Relaxed structures: CaLa2TiO6

In CaLa2TiO6, every Ti atom was replaced by Zr, Nb, Sn or Hf. Each began in the structure of CaLa2TiO6, and the atoms and the lattice relaxed within its symmetry.

CaLa2NbO6 (P21/c), held on the lattice of CaLa2TiO6, relaxed in PBEsol (VASP):
{"group": "P2_1/c", "cell": {"a": 5.637, "b": 5.853, "c": 9.84, "beta": 124.71}, "sites": [["Ca", "2c", 0, 0, 0.5], ["La", "4e", 0.2695, 0.0657, 0.2529], ["Nb", "2b", 0.5, 0, 0], ["O", "4e", 0.1507, 0.0339, 0.7649], ["O", "4e", 0.2634, 0.682, 0.5565], ["O", "4e", 0.3861, 0.211, 0.5634]]}
